Relaxed structures: Ti2MoC2Si

One point defect at a time was put into Ti2MoC2Si: Ti-on-Si antisite (next to 6 Mo); Ti vacancy (3-fold site); Ti interstitial. The perfect cell has 48 atoms. Its lattice was held, and the atoms relaxed.

A neutral Ti-on-Si antisite (next to 6 Mo) in Ti2MoC2Si (P-6m2), 48-atom cell, relaxed in r2SCAN:
{"group": "Amm2", "cell": {"a": 17.442, "b": 6.145, "c": 10.644}, "sites": [["C", "4c", 0.1787, 0, 0.1658], ["C", "4c", 0.182, 0, 0.6683], ["C", "4c", 0.3234, 0, 0.3327], ["C", "4c", 0.3236, 0, 0.8326], ["C", "8f", 0.1775, 0.2469, 0.4151], ["C", "8f", 0.3235, 0.2498, 0.5821], ["Mo", "4c", 0.1068, 0, 0.3299], ["Mo", "4c", 0.1147, 0, 0.8276], ["Mo", "8f", 0.1168, 0.2417, 0.5835], ["Si", "2a", 0, 0, 0.5056], ["Si", "2b", 0.5, 0, 0.4994], ["Si", "2b", 0.5, 0, 0.9992], ["Si", "4d", 0, 0.2255, 0.7496], ["Si", "4e", 0.5, 0.2497, 0.2487], ["Ti", "2a", 0, 0, 0.0612], ["Ti", "4c", 0.2491, 0, 0.9985], ["Ti", "4c", 0.2506, 0, 0.4975], ["Ti", "4c", 0.3863, 0, 0.666], ["Ti", "4c", 0.3865, 0, 0.1657], ["Ti", "8f", 0.2496, 0.2478, 0.25], ["Ti", "8f", 0.3867, 0.2497, 0.9158]]}

A neutral Ti-on-Si antisite (next to 6 Mo) in Ti2MoC2Si (P-6m2), 48-atom cell, relaxed in PBEsol:
{"group": "Amm2", "cell": {"a": 17.427, "b": 6.086, "c": 10.542}, "sites": [["C", "4c", 0.1795, 0, 0.8343], ["C", "4c", 0.1825, 0, 0.3322], ["C", "4c", 0.3234, 0, 0.1675], ["C", "4c", 0.3234, 0, 0.6674], ["C", "8f", 0.1785, 0.2473, 0.5848], ["C", "8f", 0.3234, 0.2497, 0.4178], ["Mo", "4c", 0.1092, 0, 0.6699], ["Mo", "4c", 0.1158, 0, 0.172], ["Mo", "8f", 0.1172, 0.2424, 0.4163], ["Si", "2a", 0, 0, 0.4957], ["Si", "2b", 0.5, 0, 0.0008], ["Si", "2b", 0.5, 0, 0.5008], ["Si", "4d", 0, 0.2273, 0.2489], ["Si", "4e", 0.5, 0.2497, 0.7511], ["Ti", "2a", 0, 0, 0.9423], ["Ti", "4c", 0.2496, 0, 0.0014], ["Ti", "4c", 0.2512, 0, 0.5023], ["Ti", "4c", 0.3863, 0, 0.334], ["Ti", "4c", 0.3864, 0, 0.8344], ["Ti", "8f", 0.2504, 0.248, 0.7501], ["Ti", "8f", 0.3866, 0.2497, 0.0842]]}

A neutral Ti vacancy (3-fold site) in Ti2MoC2Si (P-6m2), 48-atom cell, relaxed in r2SCAN:
{"group": "P3m1", "cell": {"a": 6.145, "c": 17.442}, "sites": [["C", "1a", 0, 0, 0.1752], ["C", "1a", 0, 0, 0.8227], ["C", "1c", "2/3", "1/3", 0.3205], ["C", "1c", "2/3", "1/3", 0.678], ["C", "3d", 0.0001, 0.5, 0.8252], ["C", "3d", 0.0008, 0.5004, 0.1744], ["C", "3d", 0.1675, 0.335, 0.3207], ["C", "3d", 0.1712, 0.3424, 0.6807], ["Mo", "1c", "2/3", "1/3", 0.1082], ["Mo", "1c", "2/3", "1/3", 0.8911], ["Mo", "3d", 0.1646, 0.3293, 0.8916], ["Mo", "3d", 0.1651, 0.3301, 0.108], ["Si", "1b", "1/3", "2/3", 0.5009], ["Si", "1b", "1/3", "2/3", 0.9999], ["Si", "3d", 0.3095, 0.1548, 0.5015], ["Si", "3d", 0.3358, 0.1679, 0.9997], ["Ti", "1a", 0, 0, 0.3823], ["Ti", "1b", "1/3", "2/3", 0.2454], ["Ti", "1b", "1/3", "2/3", 0.7553], ["Ti", "3d", 0.0045, 0.5022, 0.618], ["Ti", "3d", 0.3278, 0.1639, 0.7516], ["Ti", "3d", 0.3343, 0.1671, 0.2456], ["Ti", "3d", 0.5006, 0.0013, 0.3847]]}

A neutral Ti vacancy (3-fold site) in Ti2MoC2Si (P-6m2), 48-atom cell, relaxed in PBEsol:
{"group": "P3m1", "cell": {"a": 6.086, "c": 17.427}, "sites": [["C", "1a", 0, 0, 0.1762], ["C", "1a", 0, 0, 0.8218], ["C", "1c", "2/3", "1/3", 0.3207], ["C", "1c", "2/3", "1/3", 0.6782], ["C", "3d", 0.0005, 0.5002, 0.8237], ["C", "3d", 0.0007, 0.5004, 0.1756], ["C", "3d", 0.1675, 0.335, 0.3209], ["C", "3d", 0.1698, 0.3396, 0.6798], ["Mo", "1c", "2/3", "1/3", 0.1097], ["Mo", "1c", "2/3", "1/3", 0.8896], ["Mo", "3d", 0.1649, 0.3298, 0.89], ["Mo", "3d", 0.1653, 0.3307, 0.1094], ["Si", "1b", "1/3", "2/3", 0.501], ["Si", "1b", "1/3", "2/3", 0.9998], ["Si", "3d", 0.3109, 0.1554, 0.5019], ["Si", "3d", 0.3359, 0.168, 0.9996], ["Ti", "1a", 0, 0, 0.3827], ["Ti", "1b", "1/3", "2/3", 0.2465], ["Ti", "1b", "1/3", "2/3", 0.7542], ["Ti", "3d", 0.004, 0.502, 0.6177], ["Ti", "3d", 0.3289, 0.1644, 0.7511], ["Ti", "3d", 0.3342, 0.1671, 0.2468], ["Ti", "3d", 0.5005, 0.001, 0.385]]}

A neutral Ti interstitial in Ti2MoC2Si (P-6m2), 48-atom cell, relaxed in r2SCAN:
{"group": "Amm2", "cell": {"a": 17.442, "b": 6.145, "c": 10.644}, "sites": [["C", "4c", 0.1748, 0, 0.8529], ["C", "4c", 0.175, 0, 0.3525], ["C", "4c", 0.3161, 0, 0.6846], ["C", "4c", 0.3174, 0, 0.1894], ["C", "8f", 0.1745, 0.2498, 0.1021], ["C", "8f", 0.3199, 0.2473, 0.9339], ["Mo", "4c", 0.3889, 0, 0.8455], ["Mo", "4c", 0.3917, 0, 0.3527], ["Mo", "8f", 0.378, 0.2496, 0.6049], ["Si", "2a", 0, 0, 0.0193], ["Si", "2a", 0, 0, 0.5197], ["Si", "4d", 0, 0.2496, 0.7688], ["Si", "4e", 0.5, 0.1997, 0.9573], ["Si", "4e", 0.5, 0.2046, 0.2412], ["Ti", "2b", 0.5, 0, 0.5991], ["Ti", "4c", 0.112, 0, 0.186], ["Ti", "4c", 0.1123, 0, 0.686], ["Ti", "4c", 0.2474, 0, 0.0177], ["Ti", "4c", 0.2483, 0, 0.5175], ["Ti", "8f", 0.1115, 0.2498, 0.4358], ["Ti", "8f", 0.2481, 0.2491, 0.2709]]}

A neutral Ti interstitial in Ti2MoC2Si (P-6m2), 48-atom cell, relaxed in PBEsol:
{"group": "Amm2", "cell": {"a": 17.427, "b": 6.086, "c": 10.542}, "sites": [["C", "4c", 0.1749, 0, 0.1473], ["C", "4c", 0.175, 0, 0.6476], ["C", "4c", 0.3157, 0, 0.3152], ["C", "4c", 0.3163, 0, 0.8111], ["C", "8f", 0.1747, 0.2498, 0.8979], ["C", "8f", 0.3192, 0.2475, 0.0664], ["Mo", "4c", 0.3873, 0, 0.154], ["Mo", "4c", 0.3884, 0, 0.6481], ["Mo", "8f", 0.3777, 0.2496, 0.8954], ["Si", "2a", 0, 0, 0.4806], ["Si", "2a", 0, 0, 0.9809], ["Si", "4d", 0, 0.25, 0.7311], ["Si", "4e", 0.5, 0.1981, 0.0413], ["Si", "4e", 0.5, 0.2016, 0.7576], ["Ti", "2b", 0.5, 0, 0.3997], ["Ti", "4c", 0.1121, 0, 0.8141], ["Ti", "4c", 0.1123, 0, 0.3141], ["Ti", "4c", 0.247, 0, 0.982], ["Ti", "4c", 0.2478, 0, 0.4823], ["Ti", "8f", 0.1119, 0.2498, 0.5642], ["Ti", "8f", 0.2473, 0.2495, 0.7296]]}
